Ti2Pt2PbSi (R3m)

Ti2Pt2PbSi was modelled from Ti2Pt2GeSi (R3m; itself made from TiPtGe by substitution) by replacing Ge by Pb.

Method
We optimised the atoms and lattice with plane-wave r2SCAN in VASP, keeping the symmetry. We then ran G0W0@r2SCAN (VASP) on the result.

Computing times, on virtual CPUs of a shared Intel Xeon server
Method | k-points | One run
r2SCAN (VASP) | 7×7×7 | not given
revTPSS (VASP) | 7×7×7 | not given
TASK (GPAW) | 7×7×7 | 4.3 min on 4 CPUs
HSE06 (VASP) | 4×4×4 | not given
PBE0 (VASP) | 4×4×4 | not given
G0W0@r2SCAN (VASP) | 4×4×4 | not given
evGW0@r2SCAN (VASP) | 4×4×4 | not given
One run is the wall time to compute the 6-atom cell from scratch, at fixed geometry with those k-points, plus any analysis of its bands, orbitals and charges, which differs between methods.

The G0W0@r2SCAN gap is rough, as its basis and k-mesh aren't fully converged. Spin-orbit coupling is left out of the gap, though the crystal holds Pb and Pt. A mobility here is the drift mobility that phonons alone allow, with no impurities, defects or alloy disorder; a Hall mobility can be 0.6 to 2 times that. It is from the Boltzmann equation at the r2SCAN geometry, with bands fitted to a separate HSE06 run and spin–orbit coupling added. The phonons and couplings are PBEsol's, as the program for them takes no meta-GGA. The phonons are adjusted to match the speeds of sound and zone-centre vibrations of r2SCAN (VASP), and PBEsol's permittivity is lowered by a rule tuned to measured ones. In tests with r2SCAN the mobility was 0.7 to 1.2 times the highest measured one for the purest crystals (Si, Ge, GaAs and InP). Across 33 crystals this ratio was typically 1.3, as it was with PBEsol, and between 0.8 and 5 in four cases out of five. A change of under about 10% can be numerical.

Structure
The crystal is trigonal (R3m). Its primitive cell in POSCAR format:
Ti2Pt2PbSi
1.0
2.1332 3.6949 0
-2.1332 3.6949 0
0 -2.4633 7.1656
Si Ti Pb Pt
1 2 1 2
Direct
0.2499 0.2499 0.7496
0.995 0.995 0.9849
0.5038 0.5038 0.5113
0.7471 0.7471 0.2414
0.1354 0.1354 0.4062
0.6189 0.6189 0.8566

Properties
Band gap (eV): r2SCAN gives 0.81, G0W0@r2SCAN gives 0.98
Formation energy (eV/atom): r2SCAN gives −0.824
Volume per atom (Å³): r2SCAN gives 18.83
Hole mobility at 300 K (mean over directions), in cm²/(V s): r2SCAN gives 84.1

In r2SCAN the gap is indirect; the valence edge is mainly Ti d; the conduction edge is mainly Ti d. The self-consistent evGW0@r2SCAN in the program VASP gives a band gap of 1.02 eV. PBE0 typically makes a semiconductor's gap 0.5 eV too wide. The hybrid PBE0 in the program VASP disagrees on the band gap, giving 1.76 eV.

Stability
At 0 K, r2SCAN finds no imaginary vibration at the zone centre.